Relaxed structures: Cd2HgS2Te

In Cd2HgS2Te, every Hg atom was replaced by Mg or Pb. Each began in the structure of Cd2HgS2Te, and the atoms and the lattice relaxed within its symmetry.

Cd2HgS2Te (Imm2), relaxed in LDA (GPAW):
{"group": "Imm2", "cell": {"a": 4.233, "b": 12.707, "c": 5.949}, "sites": [["Cd", "4d", 0, 0.3204, 0.0184], ["Hg", "2a", 0, 0, 0.9639], ["S", "4d", 0, 0.1712, 0.7456], ["Te", "2b", 0, 0.5, 0.7581]]}

Cd2HgS2Te (Imm2), relaxed in mBEEF (VASP):
{"group": "Imm2", "cell": {"a": 4.352, "b": 13.003, "c": 6.102}, "sites": [["Cd", "4d", 0, 0.3202, 0.0168], ["Hg", "2a", 0, 0, 0.975], ["S", "4d", 0, 0.1697, 0.7449], ["Te", "2b", 0, 0.5, 0.7516]]}

Cd2HgS2Te (Imm2), relaxed in TPSS (VASP):
{"group": "Imm2", "cell": {"a": 4.375, "b": 13.116, "c": 6.148}, "sites": [["Cd", "4d", 0, 0.32, 0.9821], ["Hg", "2a", 0, 0, 0.0324], ["S", "4d", 0, 0.1709, 0.255], ["Te", "2b", 0, 0.5, 0.2433]]}

Cd2HgS2Te (Imm2), relaxed in HISS (our DFT code):
{"group": "Imm2", "cell": {"a": 4.309, "b": 12.895, "c": 6.054}, "sites": [["Cd", "4d", 0, 0.3202, 0.0189], ["Hg", "2a", 0, 0, 0.965], ["S", "4d", 0, 0.1704, 0.7465], ["Te", "2b", 0, 0.5, 0.7541]]}

Cd2MgS2Te (Imm2), relaxed in HSE06 (our DFT code):
{"group": "Imm2", "cell": {"a": 4.286, "b": 12.792, "c": 6.049}, "sites": [["Cd", "4d", 0, 0.3222, 0.0193], ["Mg", "2a", 0, 0, 0.9568], ["S", "4d", 0, 0.1664, 0.7552], ["Te", "2b", 0, 0.5, 0.7441]]}

Cd2MgS2Te (Imm2), relaxed in LDA (GPAW):
{"group": "Imm2", "cell": {"a": 4.192, "b": 12.564, "c": 5.903}, "sites": [["Cd", "4d", 0, 0.3223, 0.0194], ["Mg", "2a", 0, 0, 0.9553], ["S", "4d", 0, 0.1678, 0.754], ["Te", "2b", 0, 0.5, 0.7479]]}

Cd2MgS2Te (Imm2), relaxed in mBEEF (VASP):
{"group": "Imm2", "cell": {"a": 4.3, "b": 12.797, "c": 6.069}, "sites": [["Cd", "4d", 0, 0.3242, 0.018], ["Mg", "2a", 0, 0, 0.9579], ["S", "4d", 0, 0.1655, 0.7571], ["Te", "2b", 0, 0.5, 0.7419]]}

Cd2MgS2Te (Imm2), relaxed in TPSS (VASP):
{"group": "Imm2", "cell": {"a": 4.325, "b": 12.871, "c": 6.086}, "sites": [["Cd", "4d", 0, 0.3228, 0.0195], ["Mg", "2a", 0, 0, 0.9562], ["S", "4d", 0, 0.1661, 0.7558], ["Te", "2b", 0, 0.5, 0.7434]]}

Cd2PbS2Te (Imm2), relaxed in PBEsol (our DFT code) (doubtful: it relaxed to a cell whose proportions differ from the given one's by over 8%):
{"group": "Imm2", "cell": {"a": 4.32, "b": 15.38, "c": 5.12}, "sites": [["Cd", "4d", 0, 0.3223, 0.0127], ["Pb", "2a", 0, 0, 0.8846], ["S", "4d", 0, 0.1819, 0.7664], ["Te", "2b", 0, 0.5, 0.8072]]}

Cd2PbS2Te (Imm2), relaxed in r2SCAN (our DFT code):
{"group": "Imm2", "cell": {"a": 4.333, "b": 15.175, "c": 5.487}, "sites": [["Cd", "4d", 0, 0.3207, 0.9866], ["Pb", "2a", 0, 0, 0.0914], ["S", "4d", 0, 0.1837, 0.2441], ["Te", "2b", 0, 0.5, 0.1971]]}

Cd2PbS2Te (Imm2), relaxed in mBEEF (VASP):
{"group": "Imm2", "cell": {"a": 4.305, "b": 14.579, "c": 5.99}, "sites": [["Cd", "4d", 0, 0.3184, 0.9883], ["Pb", "2a", 0, 0, 0.06], ["S", "4d", 0, 0.1848, 0.2565], ["Te", "2b", 0, 0.5, 0.2004]]}

Cd2PbS2Te (Imm2), relaxed in TPSS (VASP) (doubtful: it relaxed to a cell whose proportions differ from the given one's by over 8%):
{"group": "Imm2", "cell": {"a": 4.396, "b": 15.543, "c": 5.284}, "sites": [["Cd", "4d", 0, 0.3216, 0.9866], ["Pb", "2a", 0, 0, 0.1089], ["S", "4d", 0, 0.1819, 0.2371], ["Te", "2b", 0, 0.5, 0.1936]]}

Cd2PbS2Te (Imm2), relaxed in HISS (our DFT code):
{"group": "Imm2", "cell": {"a": 4.286, "b": 14.938, "c": 5.619}, "sites": [["Cd", "4d", 0, 0.3197, 0.9859], ["Pb", "2a", 0, 0, 0.0829], ["S", "4d", 0, 0.1845, 0.2476], ["Te", "2b", 0, 0.5, 0.2]]}

Cd2PbS2Te (Imm2), held on the lattice of Cd2HgS2Te, relaxed in HSE06 (our DFT code):
{"group": "Imm2", "cell": {"a": 4.332, "b": 12.976, "c": 6.094}, "sites": [["Cd", "4d", 0, 0.3175, 0.0282], ["Pb", "2a", 0, 0, 0.9465], ["S", "4d", 0, 0.1903, 0.7277], ["Te", "2b", 0, 0.5, 0.7917]]}

Cd2PbS2Te (Imm2), held on the lattice of Cd2HgS2Te, relaxed in PBEsol (our DFT code):
{"group": "Imm2", "cell": {"a": 4.29, "b": 12.855, "c": 6.029}, "sites": [["Cd", "4d", 0, 0.3184, 0.0303], ["Pb", "2a", 0, 0, 0.9427], ["S", "4d", 0, 0.1916, 0.7278], ["Te", "2b", 0, 0.5, 0.7912]]}

Cd2PbS2Te (Imm2), held on the lattice of Cd2HgS2Te, relaxed in r2SCAN (our DFT code):
{"group": "Imm2", "cell": {"a": 4.335, "b": 12.983, "c": 6.076}, "sites": [["Cd", "4d", 0, 0.318, 0.9701], ["Pb", "2a", 0, 0, 0.0561], ["S", "4d", 0, 0.1913, 0.2725], ["Te", "2b", 0, 0.5, 0.2087]]}

Cd2PbS2Te (Imm2), held on the lattice of Cd2HgS2Te, relaxed in LDA (GPAW):
{"group": "Imm2", "cell": {"a": 4.233, "b": 12.706, "c": 5.949}, "sites": [["Cd", "4d", 0, 0.3198, 0.0314], ["Pb", "2a", 0, 0, 0.9402], ["S", "4d", 0, 0.1929, 0.7284], ["Te", "2b", 0, 0.5, 0.7901]]}

Cd2PbS2Te (Imm2), held on the lattice of Cd2HgS2Te, relaxed in mBEEF (VASP):
{"group": "Imm2", "cell": {"a": 4.352, "b": 13.004, "c": 6.102}, "sites": [["Cd", "4d", 0, 0.3182, 0.0255], ["Pb", "2a", 0, 0, 0.951], ["S", "4d", 0, 0.1888, 0.7281], ["Te", "2b", 0, 0.5, 0.7918]]}

Cd2PbS2Te (Imm2), held on the lattice of Cd2HgS2Te, relaxed in TPSS (VASP):
{"group": "Imm2", "cell": {"a": 4.375, "b": 13.116, "c": 6.148}, "sites": [["Cd", "4d", 0, 0.3181, 0.0278], ["Pb", "2a", 0, 0, 0.9455], ["S", "4d", 0, 0.1898, 0.7284], ["Te", "2b", 0, 0.5, 0.7919]]}
